Relaxed structures: NiAs2

One point defect at a time was put into NiAs2: Ni vacancy; As vacancy. The perfect cell has 24 atoms. Its lattice was held, and the atoms relaxed.

A neutral As vacancy in NiAs2 (Pa-3), 24-atom cell, relaxed in PBE (Quantum ESPRESSO):
{"group": "R3", "cell": {"a": 8.208, "c": 20.106}, "sites": [["As", "3a", 0, 0, 0.2978], ["As", "3a", 0, 0, 0.6876], ["As", "3a", 0, 0, 0.8114], ["As", "9b", 0, 0.7546, 0.437], ["As", "9b", 0.003, 0.2488, 0.066], ["As", "9b", 0.08, 0.411, 0.2292], ["As", "9b", 0.0892, 0.6737, 0.6047], ["Ni", "3a", 0, 0, 0.0018], ["Ni", "3a", 0, 0, 0.5013], ["Ni", "9b", 0.0037, 0.5003, 0.9998], ["Ni", "9b", 0.0088, 0.5088, 0.5005]]}
